Computed properties of Cd2AlNS2 (Cmc21)

Cd2AlNS2 was modelled from Zn2AlNO2 (Cmc21) by replacing O by S, then replacing Zn by Cd.

How was it computed?
VASP relaxed the cell in HSE06, with PBE PAW potentials (N, Al, S, Cd), a 520 eV cutoff, Gaussian smearing of 0.02 eV, 25% exact exchange screened at 0.2 1/Å, and energies, forces and stresses corrected to twice the k-points along each axis by r2SCAN's change. A copy was also relaxed with r2SCAN (VASP) and the machine-learned potential PET-MAD-S 1.6.

Computing times, on virtual CPUs of a shared Intel Xeon server
Method | k-points | One run
HSE06 (VASP) | 3×3×3 | 5.4 min on 16 CPUs
r2SCAN (VASP) | 4×4×4 | 4.4 min on 4 CPUs
r2SCAN+rVV10 (VASP) | 4×4×4 | 8.8 min on 4 CPUs
mTASK (VASP) | 4×4×4 | 5.8 min on 2 CPUs
TPSSh (VASP) | 3×3×2 | 3.2 min on 8 CPUs
G0W0@r2SCAN (VASP) | 3×3×3 | 42 min on 16 CPUs
evGW0@PBEsol (VASP) | 2×2×2 | 20 min on 16 CPUs
PET-MAD-S 1.6 | n/a | under 1 s on 1 CPU
One run is the wall time to compute the 12-atom cell from scratch, at fixed geometry with those k-points, plus any analysis of its bands, orbitals and charges, which differs between methods. Semilocal runs correct the energies, forces and stresses of HSE06 (VASP) for a coarse k-mesh, and a single run's time leaves them out.

The formation energy's elemental references include the S8 molecule. The HSE06 k-mesh is coarse, which can put its gap about 0.05 eV off.

Where are the atoms?
The crystal is orthorhombic (Cmc21). Its primitive cell in extended XYZ format, in Å:
12
Lattice="5.9372 -3.314 0 5.9372 3.314 0 0 0 5.8551" pbc="T T T"
N 5.937 -0.737 0.853
N 5.937 0.737 3.781
S 7.717 -2.073 3.436
S 4.158 2.073 0.508
S 4.158 -2.073 3.436
S 7.717 2.073 0.508
Al 5.937 -0.764 2.709
Al 5.937 0.764 5.636
Cd 7.64 -1.995 0.177
Cd 4.235 1.995 3.105
Cd 4.235 -1.995 0.177
Cd 7.64 1.995 3.105

What does the calculation predict?
Method | Band gap (eV) | Formation energy (eV/atom) | Volume per atom (Å³) | Bulk modulus (GPa)
HSE06 | 2.62 | −0.775 | 19.20 | n/a
r2SCAN | 2.01 | −0.869 | 19.21 | n/a
PET-MAD-S 1.6 | n/a | −0.896 | 19.05 | 92

In HSE06 the conduction edge is mainly Cd s and S s. The self-consistent evGW0@PBEsol in the program VASP gives a band gap of 2.55 eV.

What is known of its stability?
At 0 K, PET-MAD-S 1.6 finds no imaginary vibration at the zone centre.